Relaxed structures: Mg3ZnSe4

In Mg3ZnSe4, every Se atom was replaced by S or Te. Each began in the structure of Mg3ZnSe4, and the atoms and the lattice relaxed within its symmetry.

Mg3ZnTe4 (R-3m), unstable to distortion according to a learned potential, relaxed in PBEsol (VASP):
{"group": "R-3m", "cell": {"a": 4.128, "c": 40.713}, "sites": [["Mg", "3b", 0, 0, 0.5], ["Mg", "6c", 0, 0, 0.251], ["Te", "6c", 0, 0, 0.1245], ["Te", "6c", 0, 0, 0.3724], ["Zn", "3a", 0, 0, 0]]}

Mg3ZnS4 (R-3m), held on the lattice of Mg3ZnSe4, relaxed in PBEsol (VASP):
{"group": "R-3m", "cell": {"a": 3.823, "c": 37.455}, "sites": [["Mg", "3b", 0, 0, 0.5], ["Mg", "6c", 0, 0, 0.2511], ["S", "6c", 0, 0, 0.1245], ["S", "6c", 0, 0, 0.3727], ["Zn", "3a", 0, 0, 0]]}
